Relaxed structures: Si4GeSn3

In Si4GeSn3, every Si atom was replaced by Ti, V or Pb. Each began in the structure of Si4GeSn3, and the atoms and the lattice relaxed within its symmetry.

Si4GeSn3 (Cm), relaxed in r2SCAN+rVV10 (VASP):
{"group": "Cm", "cell": {"a": 8.331, "b": 8.26, "c": 5.912, "beta": 90.18}, "sites": [["Ge", "2a", 0.0113, 0, 0.0088], ["Si", "2a", 0.2528, 0, 0.7719], ["Si", "2a", 0.4877, 0, 0.0106], ["Si", "4b", 0.0002, 0.253, 0.2294], ["Sn", "2a", 0.2463, 0.5, 0.7723], ["Sn", "4b", 0.2507, 0.2405, 0.4887]]}

V4GeSn3 (Cm), unstable to distortion according to a learned potential, relaxed in PBEsol (VASP):
{"group": "Cm", "cell": {"a": 8.087, "b": 5.657, "c": 6.655, "beta": 96.96}, "sites": [["Ge", "2a", 0.3918, 0.5, 0.9615], ["Sn", "2a", 0.0791, 0.5, 0.2206], ["Sn", "4b", 0.3533, 0.254, 0.5225], ["V", "2a", 0.1977, 0, 0.1676], ["V", "2a", 0.3614, 0, 0.8743], ["V", "4b", 0.1316, 0.2572, 0.8655]]}

V4GeSn3 (Cm), unstable to distortion according to a learned potential, relaxed in r2SCAN+rVV10 (VASP):
{"group": "Cm", "cell": {"a": 8.316, "b": 5.563, "c": 6.805, "beta": 96.15}, "sites": [["Ge", "2a", 0.3864, 0.5, 0.9386], ["Sn", "2a", 0.0809, 0.5, 0.2177], ["Sn", "4b", 0.3425, 0.2532, 0.5265], ["V", "2a", 0.219, 0, 0.172], ["V", "2a", 0.3688, 0, 0.8794], ["V", "4b", 0.13, 0.2482, 0.8696]]}

Pb4GeSn3 (Cm), relaxed in r2SCAN (VASP):
{"group": "Cm", "cell": {"a": 9.423, "b": 9.436, "c": 6.635, "beta": 90.3}, "sites": [["Ge", "2a", 0.0035, 0, 0.0021], ["Pb", "2a", 0.2628, 0.5, 0.2448], ["Pb", "2a", 0.496, 0, 0.0052], ["Pb", "4b", 0.0005, 0.2395, 0.7557], ["Sn", "2a", 0.2376, 0, 0.2444], ["Sn", "4b", 0.2495, 0.2464, 0.4961]]}

Pb4GeSn3 (Cm), relaxed in PBEsol (VASP):
{"group": "Cm", "cell": {"a": 9.375, "b": 9.397, "c": 6.598, "beta": 90.37}, "sites": [["Ge", "2a", 0.0031, 0, 0.0028], ["Pb", "2a", 0.2629, 0.5, 0.2459], ["Pb", "2a", 0.4968, 0, 0.0039], ["Pb", "4b", 0.0003, 0.2388, 0.7559], ["Sn", "2a", 0.2385, 0, 0.2434], ["Sn", "4b", 0.2491, 0.2459, 0.4961]]}

Pb4GeSn3 (Cm), relaxed in r2SCAN+rVV10 (VASP):
{"group": "Cm", "cell": {"a": 9.378, "b": 9.388, "c": 6.603, "beta": 90.33}, "sites": [["Ge", "2a", 0.0032, 0, 0.0014], ["Pb", "2a", 0.2623, 0.5, 0.245], ["Pb", "2a", 0.4962, 0, 0.0058], ["Pb", "4b", 0.0008, 0.2407, 0.7558], ["Sn", "2a", 0.2371, 0, 0.244], ["Sn", "4b", 0.2497, 0.2462, 0.4961]]}
